SnZnTe2 (R3m)

SnZnTe2 was derived from SnZnSe2 (R3m; itself made from InSe by substitution) by replacing Se by Te.

rev-vdW-DF2: plane-wave DFT (Quantum ESPRESSO), gave the structure
HSE06@PBE: hybrid DFT (GPAW), at the rev-vdW-DF2 geometry
GLLB-SC: DFT with a model potential (GPAW), at the rev-vdW-DF2 geometry

Computing times, on virtual CPUs of a shared server
Method | k-points | One run
rev-vdW-DF2 (Quantum ESPRESSO) | 8×8×8 | not given
GLLB-SC (GPAW) | 8×8×8 | 3.4 min on 2 CPUs
HSE06@PBE (GPAW) | 5×5×5 | 14 min on 2 CPUs
One run is the wall time to compute the 4-atom cell from scratch, at fixed geometry with those k-points, plus any analysis of its bands, orbitals and charges, which differs between methods.

The HSE06@PBE k-mesh misses a band edge, which was reached by a step of 0.46 eV along the rev-vdW-DF2 bands. Spin-orbit coupling is left out of the properties listed below, though the crystal holds Te. In rev-vdW-DF2, the valence edge lies off the points of symmetry and was only roughly located, which at times puts the hole mass 10% or more off.

The crystal is trigonal (R3m). Its primitive cell in fractional coordinates:
a, b, c = 4.283, 4.283, 8.706 Å; α, β, γ = 104.24°, 104.24°, 60°
Zn 0.0065 0.0065 0.0194
Te 0.3715 0.3715 0.1145
Te 0.1673 0.1673 0.5019
Sn 0.8971 0.8971 0.6912

Band gap (eV): rev-vdW-DF2 gives 0.35, HSE06@PBE gives 0.50, GLLB-SC gives 0.71
Formation energy (eV/atom): rev-vdW-DF2 gives −0.250
Volume per atom (Å³): rev-vdW-DF2 gives 33.15
Harmonic-mean electron mass (m_e): rev-vdW-DF2 gives 0.318, GLLB-SC gives 0.329
Harmonic-mean hole mass (m_e): rev-vdW-DF2 gives 0.28, GLLB-SC gives 0.31

In rev-vdW-DF2 the gap is indirect; the valence edge is mainly Te p; the conduction edge is mainly Sn p and Te p.